Crystal record: Os4Li3Si3 (C2/m)

This crystal was built from Os4Cd3Si3 (C2/m; itself made from Ru2Al3 by substitution) by replacing Cd by Li.

The geometry is from PBEsol (GPAW, 550 eV cutoff) under symmetry constraints. Values from the machine-learned potential PET-MAD-S 1.6 follow a separate relaxation.

Computing times, on virtual CPUs of a shared Intel Xeon server
Method | k-points | One run
PBEsol (GPAW) | 10×5×10 | 1.9 min on 8 CPUs
revTPSS (VASP) | 10×5×10 | not given
PET-MAD-S 1.6 | n/a | under 1 s on 1 CPU
One run is the wall time to compute the 10-atom cell from scratch, at fixed geometry with those k-points, plus any analysis of its bands, orbitals and charges, which differs between methods.

The cell's proportions changed by 30% as it relaxed. The density of states is a broadened average over interpolated bands, and can be 20% or more from the value at the Fermi level itself. A review of the runs doubts the density of states, as the average over energy may be far from the value at the Fermi level itself, and can even change the other way.

data_Os4Li3Si3
_symmetry_space_group_name_H-M 'C2/m'
_symmetry_Int_Tables_number 12
_cell_length_a 14.153
_cell_length_b 3.075
_cell_length_c 5.657
_cell_angle_alpha 90
_cell_angle_beta 100.34
_cell_angle_gamma 90
loop_
_atom_site_label
_atom_site_fract_x
_atom_site_fract_y
_atom_site_fract_z
Si1 0 0 0
Si2 0.1979 0 0.113
Li1 0.209 0 0.5768
Li2 0 0 0.5
Os1 0.5942 0 0.2964
Os2 0.3815 0 0.1987

Property | PBEsol | PET-MAD-S 1.6
Formation energy (eV/atom) | −0.049 | −0.121
Volume per atom (Å³) | 12.11 | 12.13
Bulk modulus (GPa) | n/a | 170
Density of states at E_F (states/eV per atom) | 0.55 | n/a

It has no band gap in PBEsol, and the states at the Fermi level are mainly Os d.

At 0 K, PET-MAD-S 1.6 finds no imaginary vibration in a supercell of 80 atoms.